Crystal record: YIn3Sc4Te4 (I4mm)

This crystal was modelled from YScTe (P4/nmm) by replacing 75% of the Y by In in an ordered pattern.

Structure relaxed by r2SCAN in our DFT code. Relaxed separately: PBEsol (our DFT code), the machine-learned potential PET-OMAD-S and TM (VASP).

Computing times, on virtual CPUs of a shared AMD EPYC server
Method | k-points | One run
r2SCAN (our DFT code) | 5×5×5 | 98 s on 1 CPU
PBEsol (our DFT code) | 5×5×5 | 60 s on 1 CPU
r2SCAN+rVV10 (VASP) | 5×5×5 | not given
TM (VASP) | 5×5×5 | not given
PET-OMAD-S | n/a | under 1 s on 1 CPU
One run is the wall time to compute the 12-atom cell from scratch, at fixed geometry with those k-points, plus any analysis of its bands, orbitals and charges, which differs between methods.

A machine-learned potential finds that this structure, once disturbed, distorts and gains at least 120 meV per atom. TM is Tao and Mo's meta-GGA, which comes from an expansion of the density matrix. The density of states is a broadened average over interpolated bands, and can be 20% or more from the value at the Fermi level itself.

{"space_group": "I4mm (No. 107)", "abc_angstrom": [6.376, 6.376, 16.518], "angles": [90, 90, 90], "sites": [["Sc", "8c", 0.2508, 0.2508, 0.2518], ["In", "4b", 0, 0.5, 0.4163], ["Y", "2a", 0, 0, 0.569], ["In", "2a", 0, 0, 0.0855], ["Te", "4b", 0, 0.5, 0.136], ["Te", "2a", 0, 0, 0.3689], ["Te", "2a", 0, 0, 0.8648]]}

At 0 K, r2SCAN finds a vibration that is very soft or unstable.

Property | r2SCAN | PBEsol | PET-OMAD-S | TM
Formation energy (eV/atom) | −0.571 | −0.520 | −0.547 | −0.511
Volume per atom (Å³) | 27.98 | 26.61 | 26.44 | 26.71
Density of states within 0.4 eV of E_F (states/eV per atom) | 0.82 | 0.89 | n/a | 0.88

It has no band gap in r2SCAN.